MgZnCd3O5 (Cm)

MgZnCd3O5 was built from MgZn4O5 (Cm; itself made from ZnO by substitution) by replacing 75% of the Zn by Cd in an ordered pattern.

We optimised the atoms and lattice with plane-wave PBEsol, keeping the symmetry. We then ran r2SCAN+D4 on the result. For comparison we relaxed it with the machine-learned potential SevenNet-l3i5.

Computing times, on virtual CPUs of a shared Intel Xeon (Granite Rapids) server
Method | k-points | One run
PBEsol | 9×9×4 | 4.3 min on 1 CPU
r2SCAN+D4 | 9×9×4 | 4.1 min on 1 CPU
SevenNet-l3i5 | n/a | under 1 s on 1 CPU
One run is the wall time to compute the 10-atom cell from scratch, at fixed geometry with those k-points, plus any analysis of its bands, orbitals and charges, which differs between methods.

Method | Band gap (eV) | Formation energy (eV/atom) | Volume per atom (Å³)
PBEsol | 0.22 | −1.410 | 14.20
SevenNet-l3i5 | n/a | −1.391 | 15.02
r2SCAN+D4 | 0.69 | n/a | n/a

The PBEsol gap is so narrow that the bands may be crossed or inverted.

Its PBEsol energy of mixing from MgZn4O5 and MgCd4O5 in the Cm structure is +8 meV/atom.

The crystal is monoclinic, Cm (No. 8), with a = 11.456 Å, b = 3.398 Å, c = 8.416 Å, β = 119.9°. Its sites are O 2a (0.3839, 0, 0.848), 2a (0.7866, 0, 0.440), 2a (0.1931, 0, 0.019), 2a (0.6112, 0, 0.652), 2a (0.0177, 0, 0.284); Mg 2a (0.6054, 0, 0.411); Cd 2a (0.0001, 0, 0.012), 2a (0.4053, 0, 0.605), 2a (0.8021, 0, 0.193); Zn 2a (0.1947, 0, 0.787). Mg has 4 O at 1.97 to 1.99 Å; Zn has 4 O at 1.96 to 2.00 Å; Cd has 4 O at 2.18 to 2.19 Å.